Tetragonal HfVSn from first principles

HfVSn was built from HfNbSn (I4/mmm) by replacing Nb by V.

Our DFT code relaxed the cell in r2SCAN, with our DFT code's soft PAW datasets, plane waves to 500 eV, Gaussian smearing of 0.1 eV. A copy was also relaxed with the hybrid HSE06 (our DFT code) and PBEsol (our DFT code).

Computing times, on virtual CPUs of a shared AMD EPYC server
Method | k-points | One run
r2SCAN (our DFT code) | 9×9×9 | 55 s on 1 CPU
PBEsol (our DFT code) | 9×9×9 | 40 s on 1 CPU
r2SCAN+SOC (our DFT code) | 9×9×9 | 79 s on 2 CPUs
HSE06 (our DFT code) | 7×7×7 | 63 s on 6 CPUs
One run is the wall time to compute the 6-atom cell from scratch, at fixed geometry with those k-points, plus any analysis of its bands, orbitals and charges, which differs between methods.

HSE06 tends to make a metal's bands too wide and its moments too large, so a GGA is often nearer to measurement. The density of states is a broadened average over interpolated bands, and can be 20% or more from the value at the Fermi level itself.

Property | Method and value
Formation energy (eV/atom) | r2SCAN gives −0.229, HSE06 gives −0.275, PBEsol gives −0.231
Volume per atom (Å³) | r2SCAN gives 19.15, HSE06 gives 19.03, PBEsol gives 18.71
Bulk modulus (GPa) | HSE06 gives 140, PBEsol gives 138
Density of states at E_F (states/eV per atom) | r2SCAN gives 0.57, HSE06 gives 0.43, PBEsol gives 0.61
Shear modulus (GPa) | HSE06 gives 47, PBEsol gives 46
Highest phonon at Γ (cm⁻¹) | r2SCAN gives 280, HSE06 gives 290, PBEsol gives 276

It has no band gap in r2SCAN, and the states at the Fermi level are mainly V d and Hf d. It has none in HSE06 either. BLYP in the program VASP disagrees on the formation energy, giving −0.042 eV/atom. Local-orbital rev-vdW-DF2 in the program CP2K disagrees on the formation energy, giving −0.079 eV/atom.

At 0 K, r2SCAN finds no imaginary vibration at the zone centre, though the machine-learned potential PET-MAD-S 1.6 finds it unstable, with imaginary vibration in a supercell of 24 atoms (down to 33i cm⁻¹).

The crystal is tetragonal (I4/mmm). Its primitive cell in fractional coordinates:
a, b, c = 3.923, 3.923, 7.964 Å; α, β, γ = 104.26°, 75.74°, 90°
V 0.5 0 0
V 0 0.5 0
Sn 0.3702 0.6298 0.2595
Sn 0.6298 0.3702 0.7405
Hf 0.1737 0.8263 0.6527
Hf 0.8263 0.1737 0.3473